WIrCo2 (Amm2)

The starting structure is a calculated one from the Open Quantum Materials Database.

Structure relaxed by r2SCAN in the program VASP. Also run on that structure: TASK (VASP). Relaxed separately: PBEsol (VASP) and the machine-learned potential MACE-MPA-0.

Computing times, on virtual CPUs of a shared Intel Xeon server
Method | k-points | One run
r2SCAN (VASP) | 9×8×8 | not given
r2SCAN (GPAW) | 9×8×8 | 12 min on 8 CPUs
PBEsol (VASP) | 9×8×8 | not given
TASK (VASP) | 9×8×8 | not given
MACE-MPA-0 | n/a | under 1 s on 1 CPU
PBEsol+DMFT (w2dynamics) | 10×8×8 | not given
One run is the wall time to compute the 8-atom cell from scratch, at fixed geometry with those k-points, plus any analysis of its bands, orbitals and charges, which differs between methods. DMFT's k-points and times are for primitive cells, which can have fewer atoms, and one run covers its bands and all the iterations of its loop.

r2SCAN tends to overstate a metal's moments. TASK is a meta-GGA for band gaps, whose exchange depends strongly on the kinetic energy density, with LDA correlation. The density of states is a broadened average over interpolated bands, and can be 20% or more from the value at the Fermi level itself. Bulk WIrCo2 was computed with parallel spins. At its relaxed geometry under PBEsol, one antiparallel start ends within 15 meV per magnetic atom, so the true order is left open. That test may not hold for r2SCAN, which finds much larger moments.

Property | r2SCAN | PBEsol | MACE-MPA-0 | TASK
Formation energy (eV/atom) | −0.080 | −0.192 | −0.158 | n/a
Spin moment per atom (μB) | 0.45 | 0.16 | n/a | 0.46
Volume per atom (Å³) | 12.73 | 12.39 | 12.82 | n/a
Bulk modulus (GPa) | n/a | n/a | 307 | n/a
Density of states within 0.4 eV of E_F (states/eV per atom) | 0.56 | 0.79 | n/a | 0.63

It has no band gap in r2SCAN. Dynamical mean-field theory (PBEsol+DMFT in w2dynamics; U = 7.3 eV and J = 0.88 eV on Co d) describes the paramagnet at 600 K. Such results depend on U and J. The paramagnet is a Fermi liquid. It has a mass enhancement of 1.5 and no large unscreened d moment.

At 0 K, MACE-MPA-0 finds no imaginary vibration in a supercell of 64 atoms.

{"space_group": "Amm2 (No. 38)", "abc_angstrom": [4.225, 5.298, 9.099], "angles": [90, 90, 90], "sites": [["Co", "2a", 0, 0, 0.4937], ["Co", "2b", 0.5, 0, 0.1621], ["Co", "4d", 0, 0.2441, 0.2388], ["W", "2a", 0, 0, 0.9984], ["W", "2b", 0.5, 0, 0.6603], ["Ir", "4e", 0.5, 0.2452, 0.4076]]}